Relaxed structures: RbCOF3

In RbCOF3, one Rb atom in 8 was replaced by K or Cs. All runs used one cell of 48 atoms, in which the atoms and the lattice relaxed.

RbCOF3 (P21/c), relaxed in r2SCAN:
{"group": "P2_1/c", "cell": {"a": 5.689, "b": 7.345, "c": 8.89, "beta": 90.86}, "sites": [["C", "4e", 0.2612, 0.7005, 0.4266], ["F", "4e", 0.0426, 0.7018, 0.9159], ["F", "4e", 0.2239, 0.5625, 0.3175], ["F", "4e", 0.2347, 0.6061, 0.5622], ["O", "4e", 0.4386, 0.707, 0.9132], ["Rb", "4e", 0.2701, 0.1564, 0.3242]]}

RbCOF3 (P21/c), relaxed in r2SCAN+D3(BJ):
{"group": "P2_1/c", "cell": {"a": 5.668, "b": 7.286, "c": 8.801, "beta": 90.66}, "sites": [["C", "4e", 0.2608, 0.6996, 0.4257], ["F", "4e", 0.0415, 0.7019, 0.9149], ["F", "4e", 0.2249, 0.562, 0.314], ["F", "4e", 0.2324, 0.6027, 0.5615], ["O", "4e", 0.4388, 0.707, 0.9134], ["Rb", "4e", 0.2688, 0.1567, 0.3249]]}

K substituting for Rb in RbCOF3 (P21/c), 1 in 8, relaxed in r2SCAN:
48
Lattice="5.6742 7.2927 -0.0369 5.7037 -7.3154 -0.0319 -5.6085 0.0142 -8.7775" pbc="T T T"
F 1.324 -0.727 -8.268
F -4.192 -0.619 -8.293
C 4.287 1.433 -8.201
C -1.408 1.536 -8.111
O 3.274 2.104 -8.057
F -0.15 -5.139 -8.027
O -2.404 2.235 -7.981
F -0.157 2.233 -8.025
Rb -1.465 -2.495 -7.255
K 4.197 -2.539 -7.282
F 4.483 0.375 -7.284
F -1.222 0.516 -7.145
F 1.321 -3.204 -6.114
F 1.301 4.09 -6.094
Rb 1.6 1.128 -5.951
Rb 1.6 -6.157 -5.943
O 2.595 -1.556 -5.278
F 5.935 -1.507 -5.269
O 2.487 5.772 -5.192
C 1.584 -2.229 -5.124
F 0.345 -1.496 -5.125
C 1.473 5.091 -5.109
F 4.376 -4.383 -4.95
F 4.408 2.849 -4.979
F 1.474 -2.96 -3.935
F 1.27 4.389 -3.914
C 4.239 -5.113 -3.764
C 4.242 2.169 -3.766
F 5.479 1.444 -3.672
F -0.214 1.496 -3.678
O 3.238 -5.808 -3.644
O 3.228 1.499 -3.632
Rb 4.184 -1.186 -2.903
Rb 4.147 6.145 -2.871
F 4.442 -4.126 -2.767
F 4.453 3.192 -2.807
F 1.257 -0.502 -1.703
F 7.008 -0.504 -1.673
Rb 7.228 2.489 -1.568
Rb 1.545 2.489 -1.522
F 5.964 -2.227 -0.786
O 2.477 -2.148 -0.781
O 8.216 -2.13 -0.697
C 7.184 -1.474 -0.653
C 1.489 -1.435 -0.658
F 10.078 0.79 -0.662
F 5.903 5.171 -0.653
F 4.344 0.825 -0.542

K substituting for Rb in RbCOF3 (P21/c), 1 in 8, relaxed in PBEsol:
48
Lattice="5.6827 7.3774 -0.067 5.6968 -7.3882 -0.0475 -5.5745 0.0171 -8.8512" pbc="T T T"
F -4.15 -0.753 -8.301
F 1.42 -0.794 -8.339
C 4.302 1.477 -8.312
C -1.38 1.581 -8.213
F -0.124 -5.203 -8.14
O 3.3 2.17 -8.14
F -0.12 2.268 -8.133
O -2.375 2.286 -8.044
K 4.169 -2.544 -7.392
F 4.5 0.412 -7.398
Rb -1.478 -2.528 -7.329
F -1.184 0.531 -7.278
F 1.324 -3.243 -6.098
F 1.352 4.135 -6.104
Rb 1.657 -6.227 -6.021
Rb 1.657 1.149 -6.03
O 2.613 -1.549 -5.362
F 5.967 -1.511 -5.342
O 2.533 5.87 -5.284
C 1.594 -2.211 -5.165
F 0.356 -1.472 -5.201
C 1.522 5.178 -5.16
F 4.377 2.836 -5.074
F 4.382 -4.486 -5.038
F 1.49 -2.871 -3.931
F 1.349 4.52 -3.932
C 4.254 -5.181 -3.829
F 5.498 1.474 -3.754
C 4.247 2.181 -3.841
O 3.248 -5.874 -3.683
F -0.19 1.499 -3.714
O 3.24 1.496 -3.673
Rb 4.159 -1.186 -2.956
F 4.463 -4.164 -2.86
F 4.46 3.23 -2.907
Rb 4.138 6.229 -2.929
F 7.006 -0.492 -1.668
F 1.257 -0.483 -1.628
Rb 1.598 2.535 -1.558
Rb 7.279 2.529 -1.628
O 2.492 -2.188 -0.827
F 5.964 -2.239 -0.81
O 8.225 -2.172 -0.786
C 1.496 -1.487 -0.652
C 7.198 -1.502 -0.688
F 10.009 0.828 -0.706
F 5.92 5.194 -0.722
F 4.307 0.902 -0.595

K substituting for Rb in RbCOF3 (P21/c), 1 in 8, relaxed in r2SCAN+D3(BJ):
48
Lattice="5.6499 7.2324 -0.0282 5.6814 -7.2565 -0.0289 -5.5941 0.0115 -8.7048" pbc="T T T"
F 1.302 -0.705 -8.195
F -4.191 -0.586 -8.234
C 4.262 1.413 -8.12
F -0.154 -5.095 -7.955
C -1.411 1.515 -8.034
O 3.247 2.082 -7.982
F -0.161 2.215 -7.951
O -2.408 2.214 -7.912
Rb -1.458 -2.473 -7.195
K 4.186 -2.521 -7.213
F 4.457 0.361 -7.195
F -1.226 0.505 -7.059
F 1.314 -3.178 -6.085
F 1.284 4.055 -6.063
Rb 1.579 -6.106 -5.887
Rb 1.58 1.119 -5.891
O 2.585 -1.543 -5.225
F 5.901 -1.492 -5.213
C 1.574 -2.217 -5.082
F 0.336 -1.483 -5.077
C 1.459 5.044 -5.066
O 2.474 5.722 -5.142
F 4.361 -4.33 -4.903
F 4.392 2.848 -4.926
F 1.46 -2.964 -3.903
F 1.257 4.327 -3.88
C 4.218 -5.07 -3.724
C 4.221 2.155 -3.722
O 3.217 -5.764 -3.613
F 5.456 1.427 -3.632
F -0.214 1.478 -3.643
O 3.206 1.485 -3.598
Rb 4.172 -1.178 -2.872
F 4.432 3.166 -2.751
Rb 4.133 6.088 -2.844
F 4.421 -4.093 -2.718
F 1.25 -0.503 -1.718
F 6.981 -0.5 -1.675
Rb 1.53 2.463 -1.503
Rb 7.189 2.465 -1.543
F 5.937 -2.216 -0.776
O 2.469 -2.132 -0.767
O 8.188 -2.113 -0.678
C 1.481 -1.418 -0.658
C 7.155 -1.459 -0.644
F 10.043 0.765 -0.648
F 5.872 5.126 -0.637
F 4.331 0.798 -0.531

Cs substituting for Rb in RbCOF3 (P21/c), 1 in 8, relaxed in r2SCAN:
48
Lattice="5.7695 7.3988 -0.0289 5.7301 -7.3687 -0.0403 -5.6692 -0.0217 -8.9061" pbc="T T T"
F 1.434 -0.802 -8.453
F -4.338 -0.871 -8.389
C -1.437 1.38 -8.298
F -0.189 2.096 -8.259
F -0.203 -5.17 -8.236
C 4.328 1.499 -8.247
O -2.446 2.065 -8.187
O 3.312 2.177 -8.189
Rb -1.502 -2.541 -7.395
Cs 4.26 -2.478 -7.424
F -1.22 0.412 -7.287
F 4.557 0.617 -7.155
Rb 1.622 -6.22 -6.054
F 1.41 4.179 -6.075
F 1.3 -3.213 -6.048
Rb 1.587 1.183 -6.046
F 0.216 -1.463 -5.267
O 2.632 5.889 -5.281
O 2.463 -1.496 -5.175
F 6.117 -1.48 -5.162
F 4.508 -4.56 -5.069
C 1.449 -2.175 -5.091
C 1.643 5.189 -5.107
F 4.419 3.041 -4.975
F 1.221 -2.843 -3.882
F 1.556 4.482 -3.904
C 4.306 -5.194 -3.835
F 5.533 1.555 -3.795
C 4.278 2.259 -3.826
O 3.276 -5.842 -3.701
F -0.201 1.43 -3.657
O 3.279 1.557 -3.741
F 4.521 -4.146 -2.909
Rb 4.208 -1.11 -2.948
Rb 4.247 6.213 -2.941
F 4.474 3.202 -2.783
F 6.977 -0.415 -1.712
F 1.357 -0.433 -1.643
Rb 1.589 2.54 -1.599
Rb 7.337 2.556 -1.632
O 8.201 -2.139 -0.957
F 6.072 5.191 -0.907
O 2.554 -2.157 -0.837
F 5.955 -2.155 -0.824
C 7.205 -1.451 -0.776
C 1.538 -1.486 -0.716
F 4.374 0.657 -0.566
F 10.147 0.677 -0.447

Cs substituting for Rb in RbCOF3 (P21/c), 1 in 8, relaxed in PBEsol:
48
Lattice="5.746 7.4648 -0.0422 5.7282 -7.4511 -0.0716 -5.6225 -0.0245 -8.9742" pbc="T T T"
F 1.516 -0.881 -8.527
F -4.292 -0.945 -8.448
C -1.405 1.414 -8.373
C 4.35 1.547 -8.372
F -0.158 -5.183 -8.299
F -0.156 2.132 -8.309
O -2.42 2.095 -8.224
O 3.327 2.219 -8.241
Rb -1.506 -2.567 -7.454
Cs 4.258 -2.541 -7.513
F -1.182 0.401 -7.405
F 4.592 0.57 -7.366
Rb 1.674 -6.288 -6.113
F 1.349 -3.24 -6.101
Rb 1.661 1.182 -6.1
F 1.386 4.216 -6.089
O 2.624 5.952 -5.357
F 0.25 -1.505 -5.29
O 2.508 -1.484 -5.281
C 1.508 -2.189 -5.155
F 6.101 -1.493 -5.246
C 1.629 5.257 -5.152
F 4.439 -4.65 -5.145
F 4.416 2.93 -5.09
C 4.289 -5.274 -3.895
F 1.344 -2.853 -3.931
C 4.284 2.227 -3.885
F 1.558 4.584 -3.924
F 5.537 1.518 -3.821
O 3.27 -5.942 -3.723
F -0.197 1.456 -3.711
O 3.276 1.534 -3.746
F 4.508 -4.208 -2.986
Rb 4.17 -1.139 -2.979
Rb 4.193 6.276 -2.985
F 4.493 3.236 -2.908
F 6.985 -0.445 -1.713
Rb 7.361 2.565 -1.655
F 1.348 -0.458 -1.63
Rb 1.619 2.555 -1.61
O 8.205 -2.202 -1.007
O 2.547 -2.206 -0.862
F 6.033 5.217 -0.936
F 5.953 -2.194 -0.843
C 7.213 -1.505 -0.798
C 1.528 -1.532 -0.723
F 4.351 0.749 -0.61
F 10.107 0.833 -0.582

Cs substituting for Rb in RbCOF3 (P21/c), 1 in 8, relaxed in r2SCAN+D3(BJ):
48
Lattice="5.75 7.3387 -0.0281 5.7086 -7.3071 -0.0297 -5.6574 -0.0164 -8.828" pbc="T T T"
F 1.41 -0.767 -8.372
F -4.331 -0.836 -8.312
F -0.208 -5.123 -8.158
C -1.438 1.371 -8.219
C 4.305 1.486 -8.162
F -0.192 2.09 -8.186
O -2.448 2.055 -8.117
O 3.289 2.163 -8.116
Cs 4.241 -2.447 -7.351
Rb -1.495 -2.515 -7.328
F -1.222 0.415 -7.197
F 4.532 0.62 -7.058
Rb 1.603 -6.163 -5.992
F 1.285 -3.187 -6.011
Rb 1.566 1.179 -5.991
F 1.406 4.148 -6.046
F 0.204 -1.442 -5.214
O 2.628 5.844 -5.226
O 2.45 -1.482 -5.119
F 6.092 -1.458 -5.11
C 1.637 5.146 -5.066
F 4.498 -4.496 -5.013
C 1.434 -2.159 -5.043
F 4.403 3.046 -4.921
F 1.54 4.425 -3.872
C 4.289 -5.143 -3.788
F 1.203 -2.838 -3.842
F 5.512 1.543 -3.759
C 4.258 2.248 -3.785
O 3.258 -5.789 -3.665
O 3.259 1.546 -3.711
F -0.199 1.415 -3.624
F 4.503 -4.106 -2.85
Rb 4.199 -1.103 -2.923
Rb 4.236 6.166 -2.907
F 4.453 3.176 -2.728
F 6.949 -0.408 -1.713
F 1.351 -0.426 -1.647
Rb 1.574 2.517 -1.582
Rb 7.302 2.534 -1.612
O 8.173 -2.121 -0.935
F 6.051 5.145 -0.893
O 2.55 -2.138 -0.824
F 5.928 -2.14 -0.812
C 7.175 -1.434 -0.765
C 1.534 -1.468 -0.71
F 4.364 0.631 -0.556
F 10.117 0.643 -0.428
